Monoclinic Hf2Zr2S7Se from first principles

This crystal was derived from Hf2Sn2S7Se (Cm; itself made from SnS2 by substitution) by replacing Sn by Zr.

We optimised the atoms and lattice with plane-wave r2SCAN in VASP, keeping the symmetry. We then ran the hybrid PBE0 (VASP) on the result. For comparison we relaxed it with PBEsol (GPAW).

Computing times, on virtual CPUs of a shared server
Method | k-points | One run
r2SCAN (VASP) | 4×4×4 | not given
r2SCAN (GPAW) | 4×4×4 | 7 min on 8 CPUs
PBEsol (GPAW) | 4×4×4 | 2.5 min on 4 CPUs
GLLB-SC (GPAW) | 4×4×4 | 4.3 min on 2 CPUs
PBE0 (VASP) | 2×2×2 | not given
One run is the wall time to compute the 12-atom cell from scratch, at fixed geometry with those k-points, plus any analysis of its bands, orbitals and charges, which differs between methods.

The formation energy's elemental references include the S8 molecule.

{"space_group": "Cm (No. 8)", "abc_angstrom": [12.751, 7.369, 7.405], "angles": [90, 124.98, 90], "sites": [["S", "2a", 0.3792, 0, 0.1418], ["S", "4b", 0.1188, 0.2583, 0.6176], ["S", "2a", 0.8716, 0, 0.6079], ["S", "4b", 0.1322, 0.2575, 0.1307], ["S", "2a", 0.8738, 0, 0.1329], ["Se", "2a", 0.3701, 0, 0.6273], ["Zr", "2a", 0.6275, 0, 0.8754], ["Zr", "2a", 0.6252, 0, 0.3731], ["Hf", "4b", 0.3754, 0.2523, 0.3726]]}

Hf has 5 S at 2.54 and 1 Se at 2.68 Å.

Property | Method and value
Band gap (eV) | r2SCAN gives 0.74, PBE0 gives 1.90, PBEsol gives 0.22
Formation energy (eV/atom) | r2SCAN gives −1.779, PBEsol gives −1.562
Volume per atom (Å³) | r2SCAN gives 23.75, PBEsol gives 22.73
Harmonic-mean electron mass (m_e) | r2SCAN gives 0.331
Harmonic-mean hole mass (m_e) | r2SCAN gives 0.51

In r2SCAN the gap is direct; the valence edge is mainly S p and Se p; the conduction edge is mainly Zr d and Hf d.

At 0 K, the machine-learned potential PET-MAD-S 1.6 finds no imaginary vibration at the zone centre.